Relaxed structures: InGa3Al2P6

The amount of Si in InGa3Al2P6 was varied, by putting it in place of one Ga atom (site 2 of 3) in cells of 36 and 24 atoms. In each cell the atoms and the lattice relaxed.

Si substituting for Ga (site 2 of 3) in InGa3Al2P6 (P3m1), 11.1% Si, relaxed in PBE (VASP):
{"group": "P31m", "cell": {"a": 6.816, "c": 19.4}, "sites": [["Al", "1a", 0, 0, 0.1699], ["Al", "2b", "1/3", "2/3", 0.1715], ["Al", "3c", 0, 0.3291, 0.6601], ["Ga", "2b", "1/3", "2/3", 0.4951], ["Ga", "3c", 0, 0.3345, 0.3341], ["Ga", "3c", 0, 0.3345, 0.0075], ["In", "1a", 0, 0, 0.8341], ["In", "2b", "1/3", "2/3", 0.8306], ["P", "1a", 0, 0, 0.047], ["P", "1a", 0, 0, 0.3779], ["P", "1a", 0, 0, 0.7012], ["P", "2b", "1/3", "2/3", 0.0484], ["P", "2b", "1/3", "2/3", 0.3731], ["P", "2b", "1/3", "2/3", 0.697], ["P", "3c", 0, 0.3199, 0.5358], ["P", "3c", 0, 0.3315, 0.2109], ["P", "3c", 0, 0.3356, 0.8843], ["Si", "1a", 0, 0, 0.4963]]}

Si substituting for Ga (site 2 of 3) in InGa3Al2P6 (P3m1), 11.1% Si, relaxed in r2SCAN (VASP):
{"group": "P31m", "cell": {"a": 6.754, "c": 19.248}, "sites": [["Al", "1a", 0, 0, 0.17], ["Al", "2b", "1/3", "2/3", 0.1715], ["Al", "3c", 0, 0.3296, 0.6598], ["Ga", "2b", "1/3", "2/3", 0.4952], ["Ga", "3c", 0, 0.3342, 0.007], ["Ga", "3c", 0, 0.3343, 0.3345], ["In", "1a", 0, 0, 0.8335], ["In", "2b", "1/3", "2/3", 0.8305], ["P", "1a", 0, 0, 0.0469], ["P", "1a", 0, 0, 0.378], ["P", "1a", 0, 0, 0.7009], ["P", "2b", "1/3", "2/3", 0.0482], ["P", "2b", "1/3", "2/3", 0.3735], ["P", "2b", "1/3", "2/3", 0.6972], ["P", "3c", 0, 0.3212, 0.5355], ["P", "3c", 0, 0.3316, 0.2114], ["P", "3c", 0, 0.3352, 0.8843], ["Si", "1a", 0, 0, 0.4965]]}

Si substituting for Ga (site 2 of 3) in InGa3Al2P6 (P3m1), 16.7% Si, spin-polarized, relaxed in PBE (VASP):
24
Lattice="3.9479 0 0 -1.974 -3.419 0 0 0 -38.4474" pbc="T T T"
P 0 -2.279 -36.304
In 0 0 -35.286
P 0 0 -32.716
Al 0 -2.279 -31.952
P 0 -2.279 -29.562
Ga 0 0 -28.776
P 0 0 -26.38
Ga 0 -2.279 -25.607
P 0 -2.279 -23.205
Al 0 0 -22.447
P 0 0 -20.048
Ga 0 -2.279 -19.272
P 0 -2.279 -16.884
In 0 0 -15.876
P 0 0 -13.29
Al 0 -2.279 -12.566
P 0 -2.279 -10.16
Si 0 0 -9.578
P 0 0 -7.311
Ga 0 -2.279 -6.565
P 0 -2.279 -4.173
Al 0 0 -3.403
P 0 0 -1.017
Ga 0 -2.279 -0.233

Si substituting for Ga (site 2 of 3) in InGa3Al2P6 (P3m1), 16.7% Si, spin-polarized, relaxed in r2SCAN (VASP):
24
Lattice="3.9099 0 0 -1.9549 -3.3861 0 0 0 -38.2236" pbc="T T T"
P 0 -2.257 -36.092
In 0 0 -35.079
P 0 0 -32.529
Al 0 -2.257 -31.766
P 0 -2.257 -29.388
Ga 0 0 -28.605
P 0 0 -26.231
Ga 0 -2.257 -25.453
P 0 -2.257 -23.076
Al 0 0 -22.31
P 0 0 -19.931
Ga 0 -2.257 -19.156
P 0 -2.257 -16.795
In 0 0 -15.787
P 0 0 -13.226
Al 0 -2.257 -12.496
P 0 -2.257 -10.107
Si 0 0 -9.52
P 0 0 -7.271
Ga 0 -2.257 -6.521
P 0 -2.257 -4.15
Al 0 0 -3.376
P 0 0 -1.004
Ga 0 -2.257 -0.223
